Tetragonal CsNdO2 from first principles

This crystal was derived from NaNdO2 (I41/amd) by replacing Na by Cs.

The geometry is from PBE (our DFT code, 420 eV cutoff) under symmetry constraints. Single-point runs followed with r2SCAN (our DFT code). Values from the machine-learned potential MACE-MPA-0 follow a separate relaxation.

Computing times, on virtual CPUs of a shared Intel Xeon (Granite Rapids) server
Method | k-points | One run
PBE (our DFT code) | 9×9×9 | 87 s on 6 CPUs
r2SCAN (our DFT code) | 9×9×9 | 95 s on 4 CPUs
HSE06 (our DFT code) | 5×5×5 | 3.5 min on 4 CPUs
MACE-MPA-0 | n/a | under 1 s on 1 CPU
One run is the wall time to compute the 8-atom cell from scratch, at fixed geometry with those k-points, plus any analysis of its bands, orbitals and charges, which differs between methods.

A machine-learned potential finds that this structure, once disturbed, distorts and gains at least 280 meV per atom. The density of states is a broadened average over interpolated bands, and can be 20% or more from the value at the Fermi level itself. PBE: Without U the 4f levels lie too near the Fermi level. r2SCAN: Without U the 4f levels lie too near the Fermi level. Bulk CsNdO2 was computed with parallel spins. At its relaxed geometry under PBE, one antiparallel start ends about 45 meV per magnetic atom higher, and no other order was tried. A review of the runs doubts the band gap, density of states and formation energy from r2SCAN (our DFT code), as the run may have ended in a false, metastable or unconverged electronic or spin state.

{"space_group": "I41/amd (No. 141, origin choice 1)", "abc_angstrom": [5.545, 5.545, 11.091], "angles": [90, 90, 90], "sites": [["O", "8e", 0, 0, 0.1973], ["Cs", "4b", 0, 0, 0.5], ["Nd", "4a", 0, 0, 0]]}

Property | Method and value
Band gap (eV) | PBE gives 0.65, r2SCAN gives 0.00
Formation energy (eV/atom) | PBE gives −2.233, MACE-MPA-0 gives −2.312
Spin moment per atom (μB) | PBE gives 0.75, r2SCAN gives 0.75
Volume per atom (Å³) | PBE gives 21.32, MACE-MPA-0 gives 20.89
Density of states at E_F (states/eV per atom) | r2SCAN gives 1.84

In PBE the valence edge is mainly Nd f; the conduction edge is mainly Nd f. In VASP, PBE gives a band gap of 0.00 eV.

At 0 K, MACE-MPA-0 finds it unstable, with imaginary vibration at the zone centre (down to 267i cm⁻¹).